Relaxed structures: Rb2LiAlF6

Films of Rb2LiAlF6 with (11-20) faces were cut to different thicknesses. Each has the bulk's composition, and bare surfaces. The in-plane lattice was held at the bulk's, and all atoms relaxed.

Rb2LiAlF6 (P-3m1), relaxed in PBEsol:
{"group": "P-3m1", "cell": {"a": 5.869, "c": 4.938}, "sites": [["Al", "1b", 0, 0, 0.5], ["F", "6i", 0.1425, 0.2851, 0.7225], ["Li", "1a", 0, 0, 0], ["Rb", "2d", "1/3", "2/3", 0.2411]]}

The (11-20) surface of Rb2LiAlF6 (P-3m1), 5.9 Å film, relaxed in HSE06:
20
Lattice="4.9536 0 0 0 10.3164 0 0 0 18.444" pbc="T T F"
F 3.413 4.242 6.723
F 1.54 6.074 6.723
Li 0 5.158 7.014
Rb 3.989 1.86 7.886
F 1.147 3.922 7.903
F 3.807 6.395 7.903
Rb 0.964 8.456 7.886
Al 2.477 5.158 7.977
F 1.611 0.909 9.142
F 3.342 9.407 9.142
F 3.342 4.249 9.302
F 1.611 6.068 9.302
Al 2.477 0 10.467
F 3.807 1.237 10.541
F 1.147 9.08 10.541
Rb 0.964 3.298 10.558
Rb 3.989 7.018 10.558
Li 0 0 11.43
F 1.54 0.916 11.721
F 3.413 9.4 11.721

The (11-20) surface of Rb2LiAlF6 (P-3m1), 5.9 Å film, relaxed in PBEsol:
20
Lattice="4.9384 0 0 0 10.1654 0 0 0 18.444" pbc="T T F"
F 3.399 4.155 6.712
F 1.54 6.011 6.712
Li 0 5.083 6.986
Rb 3.977 1.822 7.917
F 1.132 3.842 7.895
F 3.806 6.323 7.895
Rb 0.961 8.343 7.917
Al 2.469 5.083 7.971
F 1.598 0.909 9.14
F 3.34 9.257 9.14
F 3.34 4.174 9.304
F 1.598 5.992 9.304
Al 2.469 0 10.473
F 3.806 1.24 10.549
Rb 0.961 3.261 10.527
Rb 3.977 6.905 10.527
F 1.132 8.925 10.549
Li 0 0 11.458
F 1.54 0.928 11.732
F 3.399 9.237 11.732

The (11-20) surface of Rb2LiAlF6 (P-3m1), 5.9 Å film, relaxed in r2SCAN:
20
Lattice="4.9 0 0 0 10.1516 0 0 0 18.444" pbc="T T F"
F 3.368 4.151 6.7
F 1.532 6.001 6.7
Li 0 5.076 6.958
Rb 3.966 1.801 7.902
F 1.119 3.843 7.883
F 3.781 6.309 7.883
Rb 0.934 8.35 7.902
Al 2.45 5.076 7.957
F 1.582 0.906 9.16
F 3.318 9.246 9.16
F 3.318 4.17 9.284
F 1.582 5.982 9.284
Al 2.45 0 10.487
Rb 0.934 3.275 10.542
Rb 3.966 6.877 10.542
F 3.781 1.233 10.561
F 1.119 8.918 10.561
Li 0 0 11.486
F 1.532 0.925 11.744
F 3.368 9.227 11.744

The (11-20) surface of Rb2LiAlF6 (P-3m1), 8.8 Å film, relaxed in HSE06:
30
Lattice="4.9536 0 0 0 10.3164 0 0 0 21.3785" pbc="T T F"
F 3.43 4.256 6.528
F 1.524 6.061 6.528
Li 0 5.158 6.881
F 1.178 3.875 7.729
F 3.775 6.442 7.729
Al 2.477 5.158 7.774
Rb 3.979 1.976 7.923
Rb 0.974 8.34 7.923
F 3.378 4.282 9.076
F 1.576 6.034 9.076
F 1.389 0.729 9.424
F 3.564 9.588 9.424
Li 0 0 10.689
Al 2.477 0 10.689
F 3.597 1.412 10.689
Rb 1.103 3.655 10.689
Rb 3.851 6.661 10.689
F 1.357 8.905 10.689
F 1.389 0.729 11.955
F 3.564 9.588 11.955
F 3.378 4.282 12.303
F 1.576 6.034 12.303
Rb 3.979 1.976 13.455
Rb 0.974 8.34 13.455
F 1.178 3.875 13.649
Al 2.477 5.158 13.604
F 3.775 6.442 13.649
Li 0 5.158 14.498
F 3.43 4.256 14.851
F 1.524 6.061 14.851

The (11-20) surface of Rb2LiAlF6 (P-3m1), 8.8 Å film, relaxed in PBEsol:
30
Lattice="4.9384 0 0 0 10.1654 0 0 0 21.3785" pbc="T T F"
F 3.416 4.171 6.556
F 1.523 5.995 6.556
Li 0 5.083 6.905
F 1.166 3.793 7.766
Al 2.469 5.083 7.809
F 3.773 6.372 7.766
Rb 3.978 1.938 7.961
Rb 0.961 8.228 7.961
F 3.378 4.209 9.117
F 1.56 5.956 9.117
F 1.377 0.73 9.418
F 3.562 9.435 9.418
Li 0 0 10.689
Al 2.469 0 10.689
F 3.59 1.42 10.689
Rb 1.103 3.599 10.689
Rb 3.836 6.566 10.689
F 1.348 8.746 10.689
F 1.377 0.73 11.961
F 3.562 9.435 11.961
F 3.378 4.209 12.261
F 1.56 5.956 12.261
Rb 3.978 1.938 13.417
Rb 0.961 8.228 13.417
F 1.166 3.793 13.612
Al 2.469 5.083 13.569
F 3.773 6.372 13.612
Li 0 5.083 14.473
F 3.416 4.171 14.823
F 1.523 5.995 14.823

The (11-20) surface of Rb2LiAlF6 (P-3m1), 8.8 Å film, relaxed in r2SCAN:
30
Lattice="4.9 0 0 0 10.1516 0 0 0 21.3785" pbc="T T F"
F 3.387 4.172 6.56
F 1.513 5.98 6.56
Li 0 5.076 6.906
F 1.156 3.787 7.768
Al 2.45 5.076 7.817
F 3.744 6.365 7.768
Rb 3.918 1.909 7.939
Rb 0.982 8.243 7.939
F 3.359 4.206 9.114
F 1.541 5.946 9.114
F 1.365 0.729 9.422
F 3.535 9.423 9.422
Li 0 0 10.689
Al 2.45 0 10.689
F 3.564 1.413 10.689
Rb 1.039 3.577 10.689
Rb 3.861 6.575 10.689
F 1.336 8.738 10.689
F 1.365 0.729 11.956
F 3.535 9.423 11.956
F 3.359 4.206 12.265
F 1.541 5.946 12.265
Rb 3.918 1.909 13.439
Rb 0.982 8.243 13.439
F 1.156 3.787 13.611
Al 2.45 5.076 13.561
F 3.744 6.365 13.611
Li 0 5.076 14.473
F 3.387 4.172 14.819
F 1.513 5.98 14.819

The (11-20) surface of Rb2LiAlF6 (P-3m1), 11.7 Å film, relaxed in HSE06:
40
Lattice="4.9536 0 0 0 10.3164 0 0 0 24.313" pbc="T T F"
F 3.43 4.268 6.572
F 1.524 6.049 6.572
Li 0 5.158 6.946
F 1.181 3.875 7.782
Al 2.477 5.158 7.829
F 3.772 6.442 7.782
Rb 3.985 1.967 7.859
Rb 0.968 8.349 7.859
F 3.381 4.281 9.128
F 1.573 6.035 9.128
F 1.393 0.716 9.258
F 3.56 9.6 9.258
Al 2.477 0 10.534
Li 0 0 10.615
F 3.592 1.42 10.567
F 1.362 8.897 10.567
Rb 1.143 3.537 10.696
Rb 3.81 6.78 10.696
F 1.385 0.745 11.771
F 3.569 9.571 11.771
F 3.569 4.413 12.542
F 1.385 5.903 12.542
Rb 3.81 1.621 13.617
Rb 1.143 8.695 13.617
F 1.362 3.738 13.746
Li 0 5.158 13.698
F 3.592 6.578 13.746
Al 2.477 5.158 13.779
F 3.56 4.442 15.055
F 1.393 5.875 15.055
F 1.573 0.877 15.185
F 3.381 9.439 15.185
Al 2.477 0 16.484
F 3.772 1.284 16.531
Rb 0.968 3.191 16.454
Rb 3.985 7.125 16.454
F 1.181 9.033 16.531
Li 0 0 17.367
F 1.524 0.89 17.741
F 3.43 9.426 17.741

The (11-20) surface of Rb2LiAlF6 (P-3m1), 11.7 Å film, relaxed in PBEsol:
40
Lattice="4.9384 0 0 0 10.1654 0 0 0 24.313" pbc="T T F"
F 3.418 4.185 6.614
F 1.52 5.98 6.614
Li 0 5.083 6.992
F 1.172 3.789 7.833
F 3.766 6.377 7.833
Rb 3.976 1.929 7.925
Al 2.469 5.083 7.877
Rb 0.962 8.236 7.925
F 3.386 4.212 9.183
F 1.553 5.954 9.183
F 1.38 0.717 9.288
F 3.558 9.448 9.288
Li 0 0 10.645
Al 2.469 0 10.571
F 3.585 1.428 10.604
F 1.353 8.737 10.604
Rb 1.144 3.486 10.71
Rb 3.794 6.679 10.71
F 1.373 0.749 11.812
F 3.565 9.416 11.812
F 3.565 4.334 12.501
F 1.373 5.832 12.501
Rb 3.794 1.597 13.603
Rb 1.144 8.569 13.603
F 1.353 3.654 13.709
Li 0 5.083 13.668
Al 2.469 5.083 13.742
F 3.585 6.511 13.709
F 3.558 4.365 15.025
F 1.38 5.8 15.025
F 1.553 0.871 15.13
F 3.386 9.294 15.13
Al 2.469 0 16.436
Rb 0.962 3.154 16.388
Rb 3.976 7.012 16.388
F 3.766 1.294 16.48
F 1.172 8.872 16.48
Li 0 0 17.321
F 1.52 0.898 17.699
F 3.418 9.268 17.699

The (11-20) surface of Rb2LiAlF6 (P-3m1), 11.7 Å film, relaxed in r2SCAN:
40
Lattice="4.9 0 0 0 10.1516 0 0 0 24.313" pbc="T T F"
F 3.389 4.184 6.613
F 1.511 5.968 6.613
Li 0 5.076 6.982
F 1.162 3.783 7.827
F 3.738 6.368 7.827
Rb 3.917 1.9 7.909
Al 2.45 5.076 7.877
Rb 0.982 8.251 7.909
F 3.365 4.208 9.174
F 1.535 5.943 9.174
F 1.369 0.717 9.312
F 3.531 9.434 9.312
Al 2.45 0 10.594
F 3.559 1.423 10.617
F 1.341 8.728 10.617
Li 0 0 10.652
Rb 1.077 3.473 10.703
Rb 3.823 6.679 10.703
F 1.358 0.744 11.826
F 3.542 9.407 11.826
F 3.542 4.331 12.487
F 1.358 5.82 12.487
Rb 3.823 1.603 13.61
Rb 1.077 8.549 13.61
F 1.341 3.652 13.696
Li 0 5.076 13.661
Al 2.45 5.076 13.719
F 3.559 6.499 13.696
F 3.531 4.358 15.001
F 1.369 5.793 15.001
F 1.535 0.867 15.139
F 3.365 9.284 15.139
Al 2.45 0 16.436
Rb 0.982 3.176 16.404
Rb 3.917 6.976 16.404
F 3.738 1.292 16.486
F 1.162 8.859 16.486
Li 0 0 17.331
F 1.511 0.892 17.7
F 3.389 9.26 17.7
